Relaxed structures: WNiSi

Shear strain was applied to WNiSi between [010] and [100]. The strain is the decrease of the right angle between them, in hundredths of a radian. Indices refer to the conventional cell of the ordered crystal (Amm2). Only the atoms relaxed in the strained cells.

WNiSi (Amm2), relaxed in PBE (VASP):
{"group": "Amm2", "cell": {"a": 7.67, "b": 4.846, "c": 8.096}, "sites": [["Ni", "2a", 0, 0, 0.8496], ["Ni", "2b", 0.5, 0, 0.1659], ["Ni", "4e", 0.5, 0.2421, 0.4093], ["Si", "4c", 0.2697, 0, 0.991], ["Si", "4d", 0, 0.2445, 0.5963], ["W", "4c", 0.1868, 0, 0.3363], ["W", "4c", 0.3078, 0, 0.6594]]}

WNiSi (Amm2), +1.5% shear strain between [010] and [100], relaxed in PBE (VASP):
{"group": "C2", "cell": {"a": 4.846, "b": 8.096, "c": 7.67, "beta": 90.86}, "sites": [["Ni", "2a", 0, 0.1505, 0], ["Ni", "2b", 0, 0.8341, 0.5], ["Ni", "4c", 0.2421, 0.5907, 0.5], ["Si", "4c", 0.0017, 0.0089, 0.7303], ["Si", "4c", 0.2445, 0.4037, 0.9992], ["W", "4c", 0.0004, 0.6637, 0.8132], ["W", "4c", 0.0009, 0.3405, 0.692]]}

WNiSi (Amm2), +3% shear strain between [010] and [100], relaxed in PBE (VASP):
{"group": "C2", "cell": {"a": 4.846, "b": 8.096, "c": 7.67, "beta": 91.72}, "sites": [["Ni", "2a", 0, 0.1507, 0], ["Ni", "2b", 0, 0.834, 0.5], ["Ni", "4c", 0.2421, 0.5907, 0.5001], ["Si", "4c", 0.0035, 0.0088, 0.7305], ["Si", "4c", 0.2445, 0.4038, 0.9983], ["W", "4c", 0.0007, 0.6638, 0.8131], ["W", "4c", 0.0018, 0.3404, 0.6917]]}

WNiSi (Amm2), +4.5% shear strain between [010] and [100], relaxed in PBE (VASP):
{"group": "C2", "cell": {"a": 4.847, "b": 8.096, "c": 7.671, "beta": 92.58}, "sites": [["Ni", "2a", 0, 0.1511, 0], ["Ni", "2b", 0, 0.834, 0.5], ["Ni", "4c", 0.2421, 0.5906, 0.5002], ["Si", "4c", 0.0055, 0.0086, 0.7307], ["Si", "4c", 0.2445, 0.4039, 0.9974], ["W", "4c", 0.0011, 0.664, 0.813], ["W", "4c", 0.0029, 0.3403, 0.691]]}
